Relaxed structures: Cd2STe

In Cd2STe, every Cd atom was replaced by Mg or Zn. Each began in the structure of Cd2STe, and the atoms and the lattice relaxed within its symmetry.

Cd2STe (P-4m2), relaxed in PBEsol (Quantum ESPRESSO):
{"group": "P-4m2", "cell": {"a": 4.37, "c": 6.141}, "sites": [["Cd", "2g", 0, 0.5, 0.2197], ["S", "1b", 0.5, 0.5, 0], ["Te", "1d", 0, 0, 0.5]]}

Cd2STe (P-4m2), relaxed in PBE+U (VASP):
{"group": "P-4m2", "cell": {"a": 4.447, "c": 6.261}, "sites": [["Cd", "2g", 0, 0.5, 0.2211], ["S", "1b", 0.5, 0.5, 0], ["Te", "1d", 0, 0, 0.5]]}

Cd2STe (P-4m2), relaxed in PW91 (SIESTA):
{"group": "P-4m2", "cell": {"a": 4.442, "c": 6.258}, "sites": [["Cd", "2g", 0, 0.5, 0.2205], ["S", "1b", 0.5, 0.5, 0], ["Te", "1d", 0, 0, 0.5]]}

Mg2STe (P-4m2), relaxed in PBEsol (Quantum ESPRESSO):
{"group": "P-4m2", "cell": {"a": 4.293, "c": 5.957}, "sites": [["Mg", "2g", 0, 0.5, 0.2135], ["S", "1b", 0.5, 0.5, 0], ["Te", "1d", 0, 0, 0.5]]}

Mg2STe (P-4m2), relaxed in PBE+U (VASP):
{"group": "P-4m2", "cell": {"a": 4.323, "c": 6.045}, "sites": [["Mg", "2g", 0, 0.5, 0.2142], ["S", "1b", 0.5, 0.5, 0], ["Te", "1d", 0, 0, 0.5]]}

Zn2STe (P-4m2), relaxed in PBEsol (Quantum ESPRESSO):
{"group": "P-4m2", "cell": {"a": 4.051, "c": 5.688}, "sites": [["S", "1b", 0.5, 0.5, 0], ["Te", "1d", 0, 0, 0.5], ["Zn", "2g", 0, 0.5, 0.2175]]}

Zn2STe (P-4m2), relaxed in PBE+U (VASP):
{"group": "P-4m2", "cell": {"a": 4.101, "c": 5.768}, "sites": [["S", "1b", 0.5, 0.5, 0], ["Te", "1d", 0, 0, 0.5], ["Zn", "2g", 0, 0.5, 0.2184]]}

Zn2STe (P-4m2), relaxed in PW91 (SIESTA):
{"group": "P-4m2", "cell": {"a": 4.149, "c": 5.83}, "sites": [["S", "1b", 0.5, 0.5, 0], ["Te", "1d", 0, 0, 0.5], ["Zn", "2g", 0, 0.5, 0.2168]]}
